Relaxed structures: CaAuBi

In CaAuBi, every Bi atom was replaced by P, As or Sb. Each began in the structure of CaAuBi, and the atoms and the lattice relaxed within its symmetry.

CaAuBi (F-43m), relaxed in PBEsol (VASP):
{"group": "F-43m", "cell": {"a": 6.85}, "sites": [["Au", "4d", 0.25, 0.25, 0.75], ["Bi", "4b", 0, 0, 0.5], ["Ca", "4a", 0, 0, 0]]}

CaAuBi (F-43m), relaxed in LDA (ABINIT):
{"group": "F-43m", "cell": {"a": 6.765}, "sites": [["Au", "4d", 0.25, 0.25, 0.75], ["Bi", "4b", 0, 0, 0.5], ["Ca", "4a", 0, 0, 0]]}

CaAuBi (F-43m), relaxed in r2SCAN+D3(BJ) (GPAW):
{"group": "F-43m", "cell": {"a": 6.87}, "sites": [["Au", "4d", 0.25, 0.25, 0.75], ["Bi", "4b", 0, 0, 0.5], ["Ca", "4a", 0, 0, 0]]}

CaAuP (F-43m), unstable to distortion according to a learned potential, relaxed in LDA (ABINIT):
{"group": "F-43m", "cell": {"a": 6.285}, "sites": [["Au", "4d", 0.25, 0.25, 0.75], ["Ca", "4a", 0, 0, 0], ["P", "4b", 0, 0, 0.5]]}

CaAuAs (F-43m), relaxed in LDA (ABINIT):
{"group": "F-43m", "cell": {"a": 6.407}, "sites": [["As", "4b", 0, 0, 0.5], ["Au", "4d", 0.25, 0.25, 0.75], ["Ca", "4a", 0, 0, 0]]}

CaAuSb (F-43m), relaxed in LDA (ABINIT):
{"group": "F-43m", "cell": {"a": 6.626}, "sites": [["Au", "4d", 0.25, 0.25, 0.75], ["Ca", "4a", 0, 0, 0], ["Sb", "4b", 0, 0, 0.5]]}

CaAuSb (F-43m), relaxed in r2SCAN+D3(BJ) (GPAW):
{"group": "F-43m", "cell": {"a": 6.732}, "sites": [["Au", "4d", 0.25, 0.25, 0.75], ["Ca", "4a", 0, 0, 0], ["Sb", "4b", 0, 0, 0.5]]}

CaAuSb (F-43m), held on the lattice of CaAuBi, relaxed in PBEsol (VASP):
{"group": "F-43m", "cell": {"a": 6.85}, "sites": [["Au", "4d", 0.25, 0.25, 0.75], ["Ca", "4a", 0, 0, 0], ["Sb", "4b", 0, 0, 0.5]]}

CaAuSb (F-43m), held on the lattice of CaAuBi, relaxed in LDA (ABINIT):
{"group": "F-43m", "cell": {"a": 6.765}, "sites": [["Au", "4d", 0.25, 0.25, 0.75], ["Ca", "4a", 0, 0, 0], ["Sb", "4b", 0, 0, 0.5]]}
